Relaxed structures: MgZnAl4Se8

In MgZnAl4Se8, every Se atom was replaced by O, S or Te. Each began in the structure of MgZnAl4Se8, and the atoms and the lattice relaxed within its symmetry.

MgZnAl4S8 (F-43m), held on the lattice of MgZnAl4Se8, relaxed in PBEsol (VASP):
{"group": "F-43m", "cell": {"a": 10.647}, "sites": [["Al", "16e", 0.1241, 0.1241, 0.8759], ["Mg", "4c", 0.25, 0.25, 0.25], ["S", "16e", 0.1111, 0.1111, 0.1111], ["S", "16e", 0.1368, 0.1368, 0.6368], ["Zn", "4b", 0, 0, 0.5]]}
